Relaxed structures: Ga3P2As

One point defect at a time was put into Ga3P2As: P vacancy (next to 1 As and 3 Ga); Ga vacancy (next to 1 Ga and 3 P); P interstitial. The perfect cell has 36 atoms. Its lattice was held, and the atoms relaxed.

A neutral P vacancy (next to 1 As and 3 Ga) in Ga3P2As (C2/m), 36-atom cell, relaxed in r2SCAN:
35
Lattice="-6.5559 -5.846 0.0015 6.5559 -5.846 -0.0015 -4.8157 0 9.9765" pbc="T T T"
Ga -1.191 -7.774 0.175
Ga -1.191 -3.918 0.175
As -1.887 -9.78 1.432
As -1.887 -1.912 1.432
As -1.921 -5.846 1.496
P 2.387 -7.799 1.884
P -4.235 -5.846 1.894
P 2.387 -3.893 1.884
Ga -4.787 -7.798 3.141
Ga 1.791 -5.846 3.131
Ga -4.787 -3.894 3.141
Ga -0.644 -9.752 3.606
Ga -0.649 -5.846 3.625
Ga -0.644 -1.941 3.606
P -1.364 -7.787 4.843
P -7.862 -5.846 4.839
P -1.364 -3.905 4.843
P -3.544 -7.778 5.189
P 3.049 -5.846 5.166
P -3.544 -3.914 5.189
Ga -4.16 -9.764 6.393
Ga -4.16 -1.928 6.393
Ga -4.092 -5.846 6.533
Ga -0.046 -7.889 6.822
Ga -0.046 -3.803 6.822
Ga -6.565 -5.846 6.86
P -7.243 -7.781 8.123
P -7.243 -3.911 8.123
As -2.443 -5.846 8.449
As -2.972 -9.716 8.539
As -2.972 -1.976 8.539
Ga -3.559 -7.638 9.758
Ga -10.25 -5.846 9.798
Ga -3.559 -4.054 9.758
Ga 0.343 -5.846 9.878

A neutral P vacancy (next to 1 As and 3 Ga) in Ga3P2As (C2/m), 36-atom cell, relaxed in PBEsol:
35
Lattice="-6.5418 -5.8309 0.0017 6.5418 -5.8309 -0.0017 -4.8057 0 9.9491" pbc="T T T"
Ga -1.182 -7.744 0.163
Ga -1.182 -3.917 0.163
As -1.863 -9.76 1.421
As -1.863 -1.902 1.421
As -1.918 -5.831 1.495
P 2.391 -7.776 1.866
P -4.236 -5.831 1.888
P 2.391 -3.886 1.866
Ga -4.782 -7.783 3.127
Ga 1.789 -5.831 3.119
Ga -4.782 -3.878 3.127
Ga -0.642 -9.719 3.61
Ga -0.656 -5.831 3.627
Ga -0.642 -1.943 3.61
P -1.369 -7.768 4.847
P -7.841 -5.831 4.829
P -1.369 -3.894 4.847
P -3.552 -7.764 5.177
P 3.037 -5.831 5.152
P -3.552 -3.898 5.177
Ga -4.182 -9.748 6.381
Ga -4.182 -1.914 6.381
Ga -4.076 -5.831 6.517
Ga -6.548 -5.831 6.846
Ga -0.095 -7.771 6.872
Ga -0.095 -3.891 6.872
P -7.225 -7.77 8.094
P -7.225 -3.892 8.094
As -2.292 -5.831 8.364
As -2.968 -9.685 8.516
As -2.968 -1.976 8.516
Ga -3.53 -7.587 9.71
Ga -3.53 -4.074 9.71
Ga -10.24 -5.831 9.773
Ga 0.322 -5.831 9.806

A neutral Ga vacancy (next to 1 Ga and 3 P) in Ga3P2As (C2/m), 36-atom cell, spin-polarized, relaxed in r2SCAN:
35
Lattice="-6.5559 -5.846 0.0015 6.5559 -5.846 -0.0015 -4.8157 0 9.9765" pbc="T T T"
Ga 5.277 -5.822 0.101
Ga -1.279 -3.921 0.102
Ga -1.222 -7.795 0.172
As -1.902 -9.745 1.499
As -1.902 -5.844 1.499
As -1.883 -1.949 1.458
P 2.384 -7.795 1.874
P -4.186 -5.846 1.897
P 2.37 -3.898 1.896
Ga -4.802 -7.795 3.146
Ga 1.726 -5.858 3.109
Ga -4.83 -3.885 3.111
Ga -0.659 -1.949 3.6
Ga -0.681 -9.668 3.657
Ga -0.681 -5.921 3.657
P -7.869 -5.842 4.829
P -1.313 -3.901 4.827
P -1.284 -7.795 4.964
P -3.469 -7.795 5.128
P 3.03 -5.78 5.127
P -3.526 -3.964 5.129
Ga -3.679 -1.949 6.3
Ga -4.212 -9.681 6.397
Ga -4.212 -5.908 6.397
Ga -6.632 -5.8 6.889
Ga -0.077 -3.943 6.888
P -0.601 -5.954 8.002
P -7.156 -3.789 8.003
P -7.223 -7.795 8.09
As -2.858 -9.731 8.464
As -2.858 -5.858 8.464
As -2.944 -1.949 8.598
Ga -3.603 -7.795 9.786
Ga -10.217 -5.77 9.842
Ga -3.661 -3.974 9.84

A neutral Ga vacancy (next to 1 Ga and 3 P) in Ga3P2As (C2/m), 36-atom cell, spin-polarized, relaxed in PBEsol:
35
Lattice="-6.5418 -5.8309 0.0017 6.5418 -5.8309 -0.0017 -4.8057 0 9.9491" pbc="T T T"
Ga 5.259 -5.804 0.082
Ga -1.283 -3.914 0.084
Ga -1.22 -7.775 0.171
As -1.868 -1.944 1.449
As -1.893 -9.722 1.5
As -1.893 -5.827 1.5
P 2.382 -7.775 1.868
P -4.182 -5.83 1.895
P 2.36 -3.888 1.893
Ga -4.792 -7.775 3.138
Ga 1.718 -5.845 3.1
Ga -4.824 -3.873 3.102
Ga -0.657 -1.944 3.596
Ga -0.682 -9.633 3.662
Ga -0.682 -5.917 3.662
P -7.851 -5.825 4.818
P -1.309 -3.893 4.817
P -1.268 -7.775 5.009
P -3.461 -7.775 5.114
P 3.019 -5.757 5.111
P -3.523 -3.961 5.112
Ga -3.666 -1.944 6.283
Ga -4.213 -9.652 6.377
Ga -4.213 -5.897 6.377
Ga -6.626 -5.776 6.876
Ga -0.084 -3.943 6.874
P -0.588 -5.986 7.945
P -7.13 -3.732 7.947
P -7.204 -7.775 8.065
As -2.845 -9.7 8.432
As -2.845 -5.849 8.432
As -2.94 -1.944 8.585
Ga -3.596 -7.775 9.76
Ga -10.197 -5.745 9.816
Ga -3.655 -3.973 9.814

A neutral P interstitial in Ga3P2As (C2/m), 36-atom cell, relaxed in r2SCAN:
37
Lattice="-6.5559 -5.846 0.0015 6.5559 -5.846 -0.0015 -4.8157 0 9.9765" pbc="T T T"
Ga -1.284 -7.742 0.154
Ga 5.272 -5.899 0.152
Ga -1.038 -3.897 0.168
As -1.829 -9.743 1.457
As -1.914 -5.816 1.473
As -1.914 -1.979 1.473
P 2.359 -7.788 1.949
P 2.464 -3.897 1.914
P -4.196 -5.852 1.95
Ga -4.813 -3.897 3.145
Ga -4.755 -7.813 3.157
Ga 1.801 -5.827 3.156
Ga -0.628 -9.743 3.596
Ga -0.629 -5.835 3.574
Ga -0.629 -1.959 3.574
P -1.396 -3.897 4.738
P -1.288 -7.794 4.773
P -7.843 -5.847 4.774
P -3.457 -7.796 5.145
P 3.099 -5.845 5.144
P -3.549 -3.897 5.132
Ga -4.3 -9.743 6.171
Ga -4.158 -5.868 6.329
Ga -4.158 -1.926 6.329
Ga -0.128 -3.897 6.694
Ga 0.001 -7.738 6.76
Ga -6.554 -5.903 6.761
P -7.18 -7.804 8.023
P -0.624 -5.837 8.021
P -6.907 -3.897 7.967
P -4.158 -9.743 8.484
As -2.903 -5.851 8.46
As -2.903 -1.944 8.46
As -8.642 -3.897 9.4
Ga -3.471 -3.897 9.838
Ga -3.688 -7.661 9.889
Ga -10.244 -5.98 9.891

A neutral P interstitial in Ga3P2As (C2/m), 36-atom cell, relaxed in PBEsol:
37
Lattice="-6.5418 -5.8309 0.0017 6.5418 -5.8309 -0.0017 -4.8057 0 9.9491" pbc="T T T"
Ga -1.276 -7.732 0.129
Ga 5.266 -5.873 0.127
Ga -1.045 -3.887 0.127
As -1.819 -9.718 1.445
As -1.902 -5.799 1.447
As -1.902 -1.976 1.447
P 2.458 -3.887 1.916
P 2.362 -7.764 1.957
P -4.18 -5.841 1.959
Ga -4.805 -3.887 3.138
Ga -4.737 -7.8 3.165
Ga 1.805 -5.806 3.163
Ga -0.621 -5.82 3.548
Ga -0.621 -1.955 3.548
Ga -0.63 -9.718 3.585
P -1.386 -3.887 4.705
P -1.281 -7.767 4.75
P -7.822 -5.838 4.752
P -3.446 -7.775 5.148
P 3.096 -5.831 5.147
P -3.538 -3.887 5.114
Ga -4.26 -9.718 6.192
Ga -4.151 -5.843 6.316
Ga -4.151 -1.932 6.316
Ga -0.004 -7.727 6.737
Ga -6.546 -5.879 6.739
Ga -0.111 -3.887 6.65
P -6.96 -3.887 7.941
P -7.149 -7.793 7.978
P -0.607 -5.813 7.976
As -2.884 -5.827 8.432
As -2.884 -1.947 8.432
P -4.247 -9.718 8.522
As -8.668 -3.887 9.441
Ga -3.462 -3.887 9.813
Ga -3.667 -7.613 9.879
Ga -10.209 -5.992 9.88
